Computed properties of BaMgAu (P4/nmm)

The starting structure is a calculated one from the Open Quantum Materials Database.

How was it computed?
The geometry is from r2SCAN (our DFT code, 500 eV cutoff) under symmetry constraints. Values from PBEsol (our DFT code) follow a separate relaxation.

Computing times, on virtual CPUs of a shared AMD EPYC server
Method | k-points | One run
r2SCAN (our DFT code) | 8×8×4 | 41 s on 1 CPU
PBEsol (our DFT code) | 8×8×4 | 27 s on 1 CPU
r2SCAN+rVV10 (VASP) | 8×8×4 | not given
v2-sregTM (VASP) | 8×8×4 | not given
HSE06 (our DFT code) | 7×7×3 | 42 s on 4 CPUs
HSEsol (our DFT code) | 7×7×3 | 38 s on 4 CPUs
One run is the wall time to compute the 6-atom cell from scratch, at fixed geometry with those k-points, plus any analysis of its bands, orbitals and charges, which differs between methods.

The plasma energy is the unscreened one, from the bands' slopes on the Fermi surface, which was sampled on a fine grid of its own, and not on the k-mesh. It is not the plasmon's energy, which is shifted by transitions between bands. Among metals that have been measured, Drude fits to optical data mostly come within 10% of such values for simple and noble metals. They are up to about 40% lower for transition metals and their compounds, and lower still for strongly correlated ones. The mean over directions is a root mean square. Spin-orbit coupling can matter with Au: in tests on metals with 5d elements, it lowered the plasma energy by 5% typically and 17% at most. The resistivity is only the part that phonons cause in a perfect, ordered crystal, by the Boltzmann equation with harmonic phonons and no thermal expansion. In tests, half of 74 compounds measured 1.1 to 2 times r2SCAN's value, or 1.2 to 2.1 times PBEsol's, in part from their defects. A quarter measured more, carbides often several times as much, and a few about a third less than was computed. Spin-orbit coupling is left out, and can matter with Au: in tests with Ta, W, Re, Ir and Pt, leaving it out put the resistivity 4 to 36% low. The mean over directions is the inverse of the mean conductivity, and is near a polycrystal's value.

Where are the atoms?
The crystal is tetragonal (P4/nmm). Its primitive cell in extended XYZ format, in Å:
6
Lattice="4.4626 0 0 0 4.4626 0 0 0 9.2542" pbc="T T T"
Mg 0 0 0
Mg 2.231 2.231 0
Ba 2.231 0 3.032
Ba 0 2.231 6.223
Au 2.231 0 7.565
Au 0 2.231 1.689

What is known of its stability?
At 0 K, r2SCAN finds no imaginary vibration in a supercell of 108 atoms.

What does the calculation predict?
Formation energy (eV/atom): r2SCAN gives −0.583, PBEsol gives −0.539
Volume per atom (Å³): r2SCAN gives 30.72, PBEsol gives 28.78
Resistivity from phonons at 300 K (mean over directions), in μΩ cm: r2SCAN gives 30.9, PBEsol gives 33.1
Drude plasma energy (mean over directions), in eV: r2SCAN gives 4.06, PBEsol gives 4.13

It has no band gap in r2SCAN. It has none in HSE06 or HSEsol either. The machine-learned potential PET-OMAD-S has no result, as it relaxes the parent to another structure.